Relaxed structures: ZrTi2Si2Ge

In ZrTi2Si2Ge at 15 GPa, every Ti atom was replaced by Hf or Ta. Each began in the structure of ZrTi2Si2Ge, and the atoms and the lattice relaxed at 15 GPa within its symmetry.

ZrTi2Si2Ge (Cmmm), at 15 GPa, relaxed in r2SCAN (VASP):
{"group": "Cmmm", "cell": {"a": 3.651, "b": 4.262, "c": 11.245}, "sites": [["Ge", "2d", 0, 0, 0.5], ["Si", "4k", 0, 0, 0.1777], ["Ti", "4l", 0, 0.5, 0.3338], ["Zr", "2b", 0, 0.5, 0]]}

ZrHf2Si2Ge (Cmmm), at 15 GPa, relaxed in PBE (GPAW):
{"group": "Cmmm", "cell": {"a": 3.834, "b": 4.524, "c": 11.337}, "sites": [["Ge", "2d", 0, 0, 0.5], ["Hf", "4l", 0, 0.5, 0.3284], ["Si", "4k", 0, 0, 0.1662], ["Zr", "2b", 0, 0.5, 0]]}

ZrHf2Si2Ge (Cmmm), at 15 GPa, relaxed in r2SCAN (VASP):
{"group": "Cmmm", "cell": {"a": 3.809, "b": 4.518, "c": 11.308}, "sites": [["Ge", "2d", 0, 0, 0.5], ["Hf", "4l", 0, 0.5, 0.3293], ["Si", "4k", 0, 0, 0.1676], ["Zr", "2b", 0, 0.5, 0]]}

ZrTa2Si2Ge (Cmmm), at 15 GPa, relaxed in PBE (GPAW):
{"group": "Cmmm", "cell": {"a": 3.6, "b": 4.574, "c": 11.337}, "sites": [["Ge", "2d", 0, 0, 0.5], ["Si", "4k", 0, 0, 0.1706], ["Ta", "4l", 0, 0.5, 0.3303], ["Zr", "2b", 0, 0.5, 0]]}

ZrTa2Si2Ge (Cmmm), at 15 GPa, relaxed in r2SCAN (VASP):
{"group": "Cmmm", "cell": {"a": 3.583, "b": 4.568, "c": 11.306}, "sites": [["Ge", "2d", 0, 0, 0.5], ["Si", "4k", 0, 0, 0.1715], ["Ta", "4l", 0, 0.5, 0.3308], ["Zr", "2b", 0, 0.5, 0]]}
